Crystal record: Ba4Sr6PdPt (C2/m)

This crystal was built from Ba2Sr3Pd (Immm) by replacing 50% of the Pd by Pt in an ordered pattern.

The geometry is from r2SCAN (500 eV cutoff) under symmetry constraints. Values from the hybrid HSE06, PBEsol and the machine-learned potential PET-OMAD-S follow a separate relaxation.

Computing times, on virtual CPUs of a shared AMD EPYC server
Method | k-points | One run
r2SCAN | 5×5×5 | 1.9 min on 2 CPUs
PBEsol | 5×5×5 | 1.9 min on 1 CPU
r2SCAN+SOC | 5×5×5 | 2 min on 12 CPUs
HISS | 5×5×5 | 80 s on 16 CPUs
HSE06 | 5×5×5 | 74 s on 16 CPUs
PET-OMAD-S | n/a | under 1 s on 1 CPU
One run is the wall time to compute the 12-atom cell from scratch, at fixed geometry with those k-points, plus any analysis of its bands, orbitals and charges, which differs between methods.

HSE06 tends to make a metal's bands too wide and its moments too large, so a GGA is often nearer to measurement. The density of states is a broadened average over interpolated bands, and can be 20% or more from the value at the Fermi level itself.

The crystal is monoclinic (C2/m). Its primitive cell in POSCAR format:
Ba4Sr6PdPt
1.0
-6.0097 4.4998 0
6.0102 4.5004 0
3.0049 -2.2499 -11.2942
Sr Pt Pd Ba
6 1 1 4
Direct
0.0009 0.9982 0
0.4991 0.5018 0
0.094 0.5034 0.1801
0.5861 0.9966 0.1801
0.406 0.9966 0.8199
0.9139 0.5034 0.8199
0.25 0.75 0
0.75 0.25 0
0.3086 0.498 0.6086
0.8 0.002 0.6086
0.1914 0.002 0.3914
0.7 0.498 0.3914

Property | Method and value
Formation energy (eV/atom) | r2SCAN gives −0.297, HSE06 gives −0.312, PBEsol gives −0.255, PET-OMAD-S gives −0.260
Volume per atom (Å³) | r2SCAN gives 50.91, HSE06 gives 51.72, PBEsol gives 47.23, PET-OMAD-S gives 47.25
Bulk modulus (GPa) | PET-OMAD-S gives 13
Density of states within 0.4 eV of E_F (states/eV per atom) | r2SCAN gives 0.96, HSE06 gives 0.82, PBEsol gives 1.02

It has no band gap in r2SCAN. It has none in HISS or HSE06 either.

At 0 K, r2SCAN finds no imaginary vibration at the zone centre, though PET-OMAD-S finds a vibration that is very soft or unstable.